Crystal record: BaSnO2F2 (R3m)

This crystal was built from BaZrO2F2 (R3m; itself made from YOF by substitution) by replacing Zr by Sn.

Method
Structure relaxed by PBE in the program GPAW. Relaxed separately: the machine-learned potential SevenNet-0.

Computing times, on virtual CPUs of a shared server
Method | k-points | One run
PBE (GPAW) | 8×8×8 | 2.5 min on 6 CPUs
SevenNet-0 | n/a | under 1 s on 1 CPU
One run is the wall time to compute the 6-atom cell from scratch, at fixed geometry with those k-points, plus any analysis of its bands, orbitals and charges, which differs between methods.

A machine-learned potential finds that this structure, once disturbed, distorts and gains at least 138 meV per atom.

Structure
The crystal is trigonal, R3m (No. 160, hexagonal axes), with a = 3.951 Å, c = 20.208 Å. Its sites are O 3a (0, 0, 0.3565), 3a (0, 0, 0.6010); F 3a (0, 0, 0.8854), 3a (0, 0, 0.1534); Sn 3a (0, 0, 0.2577); Ba 3a (0, 0, 0.7460). Ba has 4 F at 2.73 to 2.82 and 4 O at 2.55 to 2.93 Å; Sn has 4 F at 2.11 to 2.41 and 4 O at 2.00 to 2.29 Å.

Stability
At 0 K, SevenNet-0 finds it unstable against strain.

Properties
Method | Band gap (eV) | Formation energy (eV/atom) | Volume per atom (Å³)
PBE | 1.43 | −2.326 | 15.18
SevenNet-0 | n/a | −2.371 | 15.25

In PBE the gap is indirect; the valence edge is mainly O p; the conduction edge is mainly Sn s and O p. Local-orbital PBE in the program CP2K disagrees on the band gap, giving 1.06 eV.